Computed properties of Mo3ReS7Te (Cm)

The starting structure is that of MoS2 (P6_3/mmc), with 1/8 of the S replaced by Te and 1/4 of the Mo replaced by Re in one ordered arrangement.

PBE+D3(BJ): plane-wave DFT (VASP), gave the structure

Computing times, on virtual CPUs of a shared server
Method | k-points | One run
PBE+D3(BJ) (VASP) | 9×6×9 | 2.8 min on 8 CPUs
revTPSS (VASP) | 9×6×9 | 4.9 min on 12 CPUs
One run is the wall time to compute the 12-atom cell from scratch, at fixed geometry with those k-points, plus any analysis of its bands, orbitals and charges, which differs between methods.

The density of states is a broadened average over interpolated bands, and can be 20% or more from the value at the Fermi level itself. The formation energy's elemental references include the S8 molecule.

The crystal is monoclinic (Cm). Its primitive cell in POSCAR format:
Mo3ReS7Te
1.0
0 -3.155 0
-5.4951 0 0.0002
-2.737 1.5775 -12.4221
S Mo Te Re
7 3 1 1
Direct
0.8095 0.5244 0.619
0.6961 0.9732 0.3921
0.9356 0.3978 0.8713
0.5653 0.0997 0.1305
0.3098 0.0243 0.6195
0.1897 0.4756 0.3794
0.4353 0.9002 0.8705
0.8726 0.7941 0.7451
0.1307 0.1831 0.2614
0.3725 0.2952 0.745
0.0513 0.6112 0.1027
0.6317 0.7213 0.2634

Property | PBE+D3(BJ)
Formation energy (eV/atom) | −0.778
Volume per atom (Å³) | 17.95
Density of states within 0.4 eV of E_F (states/eV per atom) | 0.23

It has no band gap in PBE+D3(BJ), and the states at the Fermi level are mainly Re d and Mo d.